La2CoAg (P4/mmm)

La2CoAg was built from La2CoAg (P21/m) by relaxing it anew from a structure of space group P4/mmm.

Structure relaxed by r2SCAN in the program VASP. Relaxed separately: PBEsol (VASP) and the machine-learned potential PET-OMat-S.

Computing times, on virtual CPUs of a shared Intel Xeon server
Method | k-points | One run
r2SCAN (VASP) | 10×10×5 | 6 min on 1 CPU
PBEsol (VASP) | 10×10×5 | 74 s on 1 CPU
MVS (VASP) | 10×10×5 | 7.7 min on 1 CPU
PET-OMat-S | n/a | under 1 s on 1 CPU
One run is the wall time to compute the 4-atom cell from scratch, at fixed geometry with those k-points, plus any analysis of its bands, orbitals and charges, which differs between methods.

A machine-learned potential finds that this structure, once disturbed, distorts and gains at least 51 meV per atom. The properties listed below are for a state with no moment on Co. The Fermi velocity is from interpolated bands, which at times puts it 10 to 20% too low. The density of states is a broadened average over interpolated bands, and can be 20% or more from the value at the Fermi level itself.

{"space_group": "P4/mmm (No. 123)", "abc_angstrom": [3.551, 3.551, 7.661], "angles": [90, 90, 90], "sites": [["Co", "1c", 0.5, 0.5, 0], ["Ag", "1d", 0.5, 0.5, 0.5], ["La", "2g", 0, 0, 0.2171]]}

Property | Method and value
Formation energy (eV/atom) | r2SCAN gives −0.055, PBEsol gives −0.101, PET-OMat-S gives −0.140
Volume per atom (Å³) | r2SCAN gives 24.15, PBEsol gives 22.96, PET-OMat-S gives 24.69
Density of states at E_F (states/eV per atom) | r2SCAN gives 1.01, PBEsol gives 1.02
Mean Fermi velocity (10⁵ m/s) | r2SCAN gives 3.6, PBEsol gives 3.7

It has no band gap in r2SCAN, and the states at the Fermi level are mainly Co d and La d. With 13×13×6 k-points in place of 10×10×5, r2SCAN gives a mean Fermi velocity of 3.9 × 10⁵ m/s. r2SCAN in the program GPAW has no result, as it didn't converge within the allowed steps.

At 0 K, PET-OMat-S finds almost no stiffness against one strain. In r2SCAN another structure, of space group P21/m, lies 66 meV/atom lower.